AuGaO3 (C2/c)

The starting structure is that of Au2O3 (Fdd2), with 1/2 of the Au replaced by Ga in one ordered arrangement.

The geometry is from PBE (VASP, 520 eV cutoff) under symmetry constraints. Single-point runs followed with the hybrid HSE06@PBE (GPAW) and r2SCAN (VASP). Values from the machine-learned potential SevenNet-0 follow a separate relaxation.

Computing times, on virtual CPUs of a shared server
Method | k-points | One run
PBE (VASP) | 7×7×5 | not given
r2SCAN (VASP) | 7×7×5 | not given
HSE06@PBE (GPAW) | 4×4×3 | 7.8 min on 4 CPUs
SevenNet-0 | n/a | under 1 s on 1 CPU
One run is the wall time to compute the 10-atom cell from scratch, at fixed geometry with those k-points, plus any analysis of its bands, orbitals and charges, which differs between methods.

A machine-learned potential finds that this structure, once disturbed, distorts and gains at least 110 meV per atom. The HSE06@PBE k-mesh misses a band edge, which was reached by a step of 0.18 eV along the PBE bands. In PBE, the conduction edge lies off the points of symmetry and was only roughly located, which at times puts the electron mass 10% or more off.

The crystal is monoclinic (C2/c). Its primitive cell in POSCAR format:
AuGaO3
1.0
2.0496 -5.2937 0.0697
2.0496 5.2937 0.0697
-1.8198 0 5.8064
O Ga Au
6 2 2
Direct
0.2572 0.4793 0.0509
0.4793 0.2572 0.5509
0.0942 0.833 0.85
0.6699 0.4479 0.1491
0.4479 0.6699 0.6491
0.833 0.0942 0.35
0.4903 0.4368 0.85
0.4368 0.4903 0.35
0.4636 0.9636 0.1
0.9636 0.4636 0.6

Ga has 6 O at 1.97 to 2.33 Å; Au has 4 O at 2.01 to 2.03 Å.

At 0 K, SevenNet-0 finds it unstable, with imaginary vibration at the zone centre (down to 35i cm⁻¹).

Band gap (eV): PBE gives 1.30, HSE06@PBE gives 2.78, r2SCAN gives 1.55
Formation energy (eV/atom): PBE gives −0.837, SevenNet-0 gives −0.837
Volume per atom (Å³): PBE gives 12.73, SevenNet-0 gives 12.65
Harmonic-mean electron mass (m_e): PBE gives 0.981
Harmonic-mean hole mass (m_e): PBE gives 1.21

In PBE the gap is indirect; the valence edge is mainly O p and Au d; the conduction edge is mainly Au d and O p.